Relaxed structures: InPO4

Shear strain was applied to InPO4 between [010] and [100]. The strain is the decrease of the right angle between them, in hundredths of a radian. Indices refer to the conventional cell of the ordered crystal (Cmmm). Only the atoms relaxed in the strained cells.

InPO4 (Cmmm), relaxed in HSE06:
{"group": "Cmmm", "cell": {"a": 6.241, "b": 6.663, "c": 2.851}, "sites": [["In", "2c", 0, 0.5, 0.5], ["O", "4g", 0.2398, 0.5, 0], ["O", "4j", 0, 0.1688, 0.5], ["P", "2a", 0, 0, 0]]}

InPO4 (Cmmm), +1.8% shear strain between [010] and [100], relaxed in HSE06:
{"group": "P2/m", "cell": {"a": 4.525, "b": 2.851, "c": 4.607, "beta": 93.79}, "sites": [["In", "1h", 0.5, 0.5, 0.5], ["O", "2m", 0.2563, 0, 0.2642], ["O", "2n", 0.1741, 0.5, 0.8366], ["P", "1a", 0, 0, 0]]}

InPO4 (Cmmm), +1.8% shear strain between [010] and [100], relaxed in PBEsol:
{"group": "P2/m", "cell": {"a": 4.532, "b": 2.875, "c": 4.614, "beta": 93.59}, "sites": [["In", "1h", 0.5, 0.5, 0.5], ["O", "2m", 0.2532, 0, 0.2682], ["O", "2n", 0.178, 0.5, 0.8381], ["P", "1a", 0, 0, 0]]}

InPO4 (Cmmm), +1.8% shear strain between [010] and [100], relaxed in r2SCAN:
{"group": "P2/m", "cell": {"a": 4.524, "b": 2.871, "c": 4.606, "beta": 93.62}, "sites": [["In", "1h", 0.5, 0.5, 0.5], ["O", "2m", 0.2549, 0, 0.2651], ["O", "2n", 0.1765, 0.5, 0.836], ["P", "1a", 0, 0, 0]]}

InPO4 (Cmmm), +3.6% shear strain between [010] and [100], relaxed in HSE06:
{"group": "P2/m", "cell": {"a": 4.484, "b": 2.851, "c": 4.648, "beta": 93.79}, "sites": [["In", "1h", 0.5, 0.5, 0.5], ["O", "2m", 0.2528, 0, 0.2673], ["O", "2n", 0.1788, 0.5, 0.8412], ["P", "1a", 0, 0, 0]]}

InPO4 (Cmmm), +3.6% shear strain between [010] and [100], relaxed in PBEsol:
{"group": "P2/m", "cell": {"a": 4.491, "b": 2.875, "c": 4.655, "beta": 93.59}, "sites": [["In", "1h", 0.5, 0.5, 0.5], ["O", "2m", 0.2486, 0, 0.2723], ["O", "2n", 0.1836, 0.5, 0.8436], ["P", "1a", 0, 0, 0]]}

InPO4 (Cmmm), +3.6% shear strain between [010] and [100], relaxed in r2SCAN:
{"group": "P2/m", "cell": {"a": 4.483, "b": 2.871, "c": 4.647, "beta": 93.63}, "sites": [["In", "1h", 0.5, 0.5, 0.5], ["O", "2m", 0.2508, 0, 0.2687], ["O", "2n", 0.1817, 0.5, 0.8412], ["P", "1a", 0, 0, 0]]}

InPO4 (Cmmm), +5.4% shear strain between [010] and [100], relaxed in HSE06:
{"group": "P2/m", "cell": {"a": 4.443, "b": 2.851, "c": 4.689, "beta": 93.79}, "sites": [["In", "1h", 0.5, 0.5, 0.5], ["O", "2m", 0.2501, 0, 0.2695], ["O", "2n", 0.183, 0.5, 0.8452], ["P", "1a", 0, 0, 0]]}

InPO4 (Cmmm), +5.4% shear strain between [010] and [100], relaxed in PBEsol:
{"group": "P2/m", "cell": {"a": 4.45, "b": 2.875, "c": 4.696, "beta": 93.59}, "sites": [["In", "1h", 0.5, 0.5, 0.5], ["O", "2m", 0.2456, 0, 0.2745], ["O", "2n", 0.188, 0.5, 0.8478], ["P", "1a", 0, 0, 0]]}

InPO4 (Cmmm), +5.4% shear strain between [010] and [100], relaxed in r2SCAN:
{"group": "P2/m", "cell": {"a": 4.442, "b": 2.871, "c": 4.688, "beta": 93.63}, "sites": [["In", "1h", 0.5, 0.5, 0.5], ["O", "2m", 0.248, 0, 0.271], ["O", "2n", 0.186, 0.5, 0.8453], ["P", "1a", 0, 0, 0]]}
